FeSnAl (I4mm)

FeSnAl was modelled from FeGaAl (I4mm) by replacing Ga by Sn.

How was it computed?
GPAW relaxed the cell in PBEsol, with GPAW's PBE PAW data sets, plane waves to 550 eV, Gaussian smearing of 0.1 eV. A copy was also relaxed with the machine-learned potential PET-OMat-S and r2SCAN (VASP).

Computing times, on virtual CPUs of a shared Intel Xeon server
Method | k-points | One run
PBEsol (GPAW) | 13×13×13 | 2.2 min on 4 CPUs
r2SCAN (VASP) | 13×13×13 | not given
MGGAC (VASP) | 13×13×13 | not given
r2SCAN+SOC (VASP) | 13×13×13 | not given
HSE03 (VASP) | 7×7×7 | not given
HSE06 (VASP) | 7×7×7 | not given
RPA@PBEsol (VASP) | n/a | not given
PET-OMat-S | n/a | under 1 s on 1 CPU
PBEsol+DMFT (w2dynamics) | 18×18×18 | not given
One run is the wall time to compute the 3-atom cell from scratch, at fixed geometry with those k-points, plus any analysis of its bands, orbitals and charges, which differs between methods. The RPA's time for a cell covers about twenty starts of its program, on the primitive cell and several k-meshes, which count as one run. DMFT's k-points and times are for primitive cells, which can have fewer atoms, and one run covers its bands and all the iterations of its loop.

The density of states is a broadened average over interpolated bands, and can be 20% or more from the value at the Fermi level itself. Bulk FeSnAl was computed with parallel spins. At its relaxed geometry under PBEsol, the lower of two antiparallel starts ends within 15 meV per magnetic atom, so the true order is left open.

Where are the atoms?
The crystal is tetragonal, I4mm (No. 107), with a = 3.288 Å, c = 8.467 Å. Its sites are Al 2a (0, 0, 0.352); Fe 2a (0, 0, 0.991); Sn 2a (0, 0, 0.662).

What does the calculation predict?
Property | Method and value
Formation energy (eV/atom) | PBEsol gives −0.021, PET-OMat-S gives 0.046, r2SCAN gives 0.166
Spin moment per atom (μB) | PBEsol gives 0.33, r2SCAN gives 0.33
Volume per atom (Å³) | PBEsol gives 15.26, PET-OMat-S gives 16.02, r2SCAN gives 15.44
Bulk modulus (GPa) | PET-OMat-S gives 100, r2SCAN gives 125
Density of states at E_F (states/eV per atom) | PBEsol gives 0.21, r2SCAN gives 0.17
Shear modulus (GPa) | PET-OMat-S gives 42, r2SCAN gives 61

It has no band gap in PBEsol, and the states at the Fermi level are mainly Fe d. LDA in the program VASP disagrees on the density of states at E_F, giving 0.40 states/eV per atom. Dynamical mean-field theory (PBEsol+DMFT in w2dynamics; U = 6.6 eV and J = 0.82 eV on Fe d) describes the paramagnet at 600 K. Such results depend on U and J. The paramagnet is a metal whose quasiparticles are damped, so its mass enhancement is rough. It has a mass enhancement of 2.8 and unscreened d moments of up to 0.9 μB.

What is known of its stability?
At 0 K, r2SCAN finds no imaginary vibration at the zone centre. The RPA's numerical error is about 5 meV per atom in a crystal with a clear gap and 15 in one without (40 in a magnetic metal), or at times three times that, so it doesn't resolve smaller differences. Its formation energies count from magnetic elements whose own energies can be 0.1 to 0.2 eV per atom off. In RPA@PBEsol (VASP), at the PBEsol geometry and so with some strain energy, this crystal's formation energy from the elements is 0.022 eV/atom.